Relaxed structures: In3GaSb4

In In3GaSb4, every Sb atom was replaced by P, As or Bi. Each began in the structure of In3GaSb4, and the atoms and the lattice relaxed within its symmetry.

In3GaSb4 (P-43m), relaxed in r2SCAN (our DFT code):
{"group": "P-43m", "cell": {"a": 6.452}, "sites": [["Ga", "1b", 0.5, 0.5, 0.5], ["In", "3d", 0, 0, 0.5], ["Sb", "4e", 0.259, 0.259, 0.259]]}

In3GaSb4 (P-43m), relaxed in BEEF-vdW (VASP):
{"group": "P-43m", "cell": {"a": 6.584}, "sites": [["Ga", "1b", 0.5, 0.5, 0.5], ["In", "3d", 0, 0, 0.5], ["Sb", "4e", 0.2588, 0.2588, 0.2588]]}

In3GaP4 (P-43m), relaxed in r2SCAN (our DFT code):
{"group": "P-43m", "cell": {"a": 5.792}, "sites": [["Ga", "1b", 0.5, 0.5, 0.5], ["In", "3d", 0, 0, 0.5], ["P", "4e", 0.2611, 0.2611, 0.2611]]}

In3GaP4 (P-43m), relaxed in BEEF-vdW (VASP):
{"group": "P-43m", "cell": {"a": 5.864}, "sites": [["Ga", "1b", 0.5, 0.5, 0.5], ["In", "3d", 0, 0, 0.5], ["P", "4e", 0.2609, 0.2609, 0.2609]]}

In3GaP4 (P-43m), relaxed in LDA (SIESTA):
{"group": "P-43m", "cell": {"a": 5.742}, "sites": [["Ga", "1b", 0.5, 0.5, 0.5], ["In", "3d", 0, 0, 0.5], ["P", "4e", 0.2607, 0.2607, 0.2607]]}

In3GaAs4 (P-43m), relaxed in r2SCAN (our DFT code):
{"group": "P-43m", "cell": {"a": 5.998}, "sites": [["As", "4e", 0.2604, 0.2604, 0.2604], ["Ga", "1b", 0.5, 0.5, 0.5], ["In", "3d", 0, 0, 0.5]]}

In3GaAs4 (P-43m), relaxed in BEEF-vdW (VASP):
{"group": "P-43m", "cell": {"a": 6.119}, "sites": [["As", "4e", 0.2601, 0.2601, 0.2601], ["Ga", "1b", 0.5, 0.5, 0.5], ["In", "3d", 0, 0, 0.5]]}

In3GaAs4 (P-43m), relaxed in LDA (SIESTA):
{"group": "P-43m", "cell": {"a": 5.948}, "sites": [["As", "4e", 0.26, 0.26, 0.26], ["Ga", "1b", 0.5, 0.5, 0.5], ["In", "3d", 0, 0, 0.5]]}

In3GaBi4 (P-43m), relaxed in r2SCAN (our DFT code):
{"group": "P-43m", "cell": {"a": 6.657}, "sites": [["Bi", "4e", 0.2586, 0.2586, 0.2586], ["Ga", "1b", 0.5, 0.5, 0.5], ["In", "3d", 0, 0, 0.5]]}

In3GaBi4 (P-43m), relaxed in BEEF-vdW (VASP):
{"group": "P-43m", "cell": {"a": 6.832}, "sites": [["Bi", "4e", 0.2583, 0.2583, 0.2583], ["Ga", "1b", 0.5, 0.5, 0.5], ["In", "3d", 0, 0, 0.5]]}

In3GaAs4 (P-43m), held on the lattice of In3GaSb4, relaxed in r2SCAN (our DFT code):
{"group": "P-43m", "cell": {"a": 6.453}, "sites": [["As", "4e", 0.2587, 0.2587, 0.2587], ["Ga", "1b", 0.5, 0.5, 0.5], ["In", "3d", 0, 0, 0.5]]}

In3GaAs4 (P-43m), held on the lattice of In3GaSb4, relaxed in BEEF-vdW (VASP):
{"group": "P-43m", "cell": {"a": 6.585}, "sites": [["As", "4e", 0.2583, 0.2583, 0.2583], ["Ga", "1b", 0.5, 0.5, 0.5], ["In", "3d", 0, 0, 0.5]]}
